Relaxed structures: Cd3HgSe2Te2

Biaxial strain was applied to Cd3HgSe2Te2 in the (001) plane. Positive strain is tensile. Indices refer to the conventional cell of the ordered crystal (Pmm2). On the tetragonal axes of the simpler crystal in which Cd and Hg aren't told apart, (001) is of the type {001}. The atoms and the rest of the lattice relaxed, so that the only stress is the imposed one.

Cd3HgSe2Te2 (Pmm2), -1% biaxial strain in the (001) plane, relaxed in LDA (VASP):
{"group": "Pmm2", "cell": {"a": 4.38, "b": 4.383, "c": 12.564}, "sites": [["Cd", "1a", 0, 0, 0.9817], ["Cd", "1d", 0.5, 0.5, 0.2491], ["Cd", "1d", 0.5, 0.5, 0.7511], ["Hg", "1a", 0, 0, 0.5175], ["Se", "1b", 0, 0.5, 0.6363], ["Se", "1c", 0.5, 0, 0.8662], ["Te", "1b", 0, 0.5, 0.1155], ["Te", "1c", 0.5, 0, 0.3826]]}

Cd3HgSe2Te2 (Pmm2), -2% biaxial strain in the (001) plane, relaxed in LDA (VASP):
{"group": "Pmm2", "cell": {"a": 4.336, "b": 4.339, "c": 12.744}, "sites": [["Cd", "1a", 0, 0, 0.9821], ["Cd", "1d", 0.5, 0.5, 0.2491], ["Cd", "1d", 0.5, 0.5, 0.7511], ["Hg", "1a", 0, 0, 0.5171], ["Se", "1b", 0, 0.5, 0.636], ["Se", "1c", 0.5, 0, 0.8665], ["Te", "1b", 0, 0.5, 0.1157], ["Te", "1c", 0.5, 0, 0.3824]]}

Cd3HgSe2Te2 (Pmm2), -3% biaxial strain in the (001) plane, relaxed in LDA (VASP):
{"group": "Pmm2", "cell": {"a": 4.291, "b": 4.295, "c": 12.92}, "sites": [["Cd", "1a", 0, 0, 0.9825], ["Cd", "1d", 0.5, 0.5, 0.2491], ["Cd", "1d", 0.5, 0.5, 0.7511], ["Hg", "1a", 0, 0, 0.5168], ["Se", "1b", 0, 0.5, 0.6357], ["Se", "1c", 0.5, 0, 0.8667], ["Te", "1b", 0, 0.5, 0.1159], ["Te", "1c", 0.5, 0, 0.3822]]}

Cd3HgSe2Te2 (Pmm2), -3% biaxial strain in the (001) plane, other dimensions held, relaxed in LDA (VASP):
{"group": "Pmm2", "cell": {"a": 4.291, "b": 4.295, "c": 12.377}, "sites": [["Cd", "1a", 0, 0, 0.9816], ["Cd", "1d", 0.5, 0.5, 0.2491], ["Cd", "1d", 0.5, 0.5, 0.7511], ["Hg", "1a", 0, 0, 0.5176], ["Se", "1b", 0, 0.5, 0.6366], ["Se", "1c", 0.5, 0, 0.8661], ["Te", "1b", 0, 0.5, 0.1154], ["Te", "1c", 0.5, 0, 0.3825]]}
